Computed properties of La2Au4AgSn3 (P-4m2)

La2Au4AgSn3 was modelled from Sr2Au4AgSn3 (P-4m2) by replacing Sr by La.

The geometry is from PBEsol (our DFT code, 420 eV cutoff) under symmetry constraints. Values from the hybrid HSE06 (our DFT code), the machine-learned potential PET-OMat-S and r2SCAN (VASP) follow a separate relaxation.

Computing times, on virtual CPUs of a shared AMD EPYC server
Method | k-points | One run
PBEsol (our DFT code) | 7×7×3 | 50 s on 1 CPU
r2SCAN (VASP) | 7×7×3 | not given
HSE06 (our DFT code) | 7×7×3 | 92 s on 8 CPUs
PET-OMat-S | n/a | under 1 s on 1 CPU
One run is the wall time to compute the 10-atom cell from scratch, at fixed geometry with those k-points, plus any analysis of its bands, orbitals and charges, which differs between methods.

A machine-learned potential finds that this structure, once disturbed, distorts and gains at least 8 meV per atom. HSE06 tends to make a metal's bands too wide and its moments too large, so a GGA is often nearer to measurement. The density of states is a broadened average over interpolated bands, and can be 20% or more from the value at the Fermi level itself.

The crystal is tetragonal (P-4m2). Its primitive cell in extended XYZ format, in Å:
10
Lattice="-4.5359 0 0 0 -4.5359 0 0 0 11.2529" pbc="T T T"
La 0 -2.268 2.868
La -2.268 0 8.385
Ag 0 0 0
Sn -2.268 -2.268 0
Sn 0 -2.268 7.138
Sn -2.268 0 4.114
Au -2.268 -2.268 5.626
Au 0 0 5.626
Au 0 -2.268 9.736
Au -2.268 0 1.517

Property | PBEsol | HSE06 | PET-OMat-S | r2SCAN
Formation energy (eV/atom) | −0.602 | −0.633 | −0.595 | −0.635
Volume per atom (Å³) | 23.15 | 23.84 | 24.34 | 23.86
Density of states at E_F (states/eV per atom) | 0.52 | 0.41 | n/a | 0.48

It has no band gap in PBEsol. It has none in HSE06 either. r2SCAN-L in the program VASP has no result, as it failed a test of convergence.

At 0 K, PET-OMat-S finds it unstable, with imaginary vibration at the zone centre (down to 30i cm⁻¹).